Relaxed structures: Ga2AsSb

Biaxial strain was applied to Ga2AsSb in the (11-20) plane. Positive strain is tensile. Indices refer to the conventional cell of the ordered crystal (R3m). On the cubic axes of the simpler crystal in which As and Sb aren't told apart, (11-20) is of the type {110}. The atoms and the rest of the lattice relaxed, so that the only stress is the imposed one.

Ga2AsSb (R3m), +0.8% biaxial strain in the (11-20) plane, relaxed in PBEsol (VASP):
{"group": "Cm", "cell": {"a": 7.276, "b": 4.148, "c": 7.282, "beta": 109.45}, "sites": [["As", "2a", 0.3747, 0.5, 0.6257], ["Ga", "2a", 0.0049, 0.5, 0.5139], ["Ga", "2a", 0.4957, 0.5, 0.9844], ["Sb", "2a", 0.3747, 0, 0.126]]}

Ga2AsSb (R3m), +1.6% biaxial strain in the (11-20) plane, relaxed in PBEsol (VASP):
{"group": "Cm", "cell": {"a": 7.334, "b": 4.13, "c": 7.34, "beta": 109.45}, "sites": [["As", "2a", 0.3745, 0.5, 0.6263], ["Ga", "2a", 0.0051, 0.5, 0.5135], ["Ga", "2a", 0.4963, 0.5, 0.984], ["Sb", "2a", 0.3742, 0, 0.1263]]}

Ga2AsSb (R3m), +2.4% biaxial strain in the (11-20) plane, relaxed in PBEsol (VASP):
{"group": "Cm", "cell": {"a": 7.392, "b": 4.113, "c": 7.398, "beta": 109.45}, "sites": [["As", "2a", 0.3743, 0.5, 0.6268], ["Ga", "2a", 0.0053, 0.5, 0.5132], ["Ga", "2a", 0.4968, 0.5, 0.9835], ["Sb", "2a", 0.3737, 0, 0.1265]]}

Ga2AsSb (R3m), +2.4% biaxial strain in the (11-20) plane, other dimensions held, relaxed in PBEsol (VASP):
{"group": "Cm", "cell": {"a": 7.392, "b": 4.168, "c": 7.398, "beta": 109.45}, "sites": [["As", "2a", 0.1252, 0, 0.3734], ["Ga", "2a", 0.0038, 0, 0.0158], ["Ga", "2a", 0.495, 0, 0.4866], ["Sb", "2a", 0.1259, 0.5, 0.8743]]}
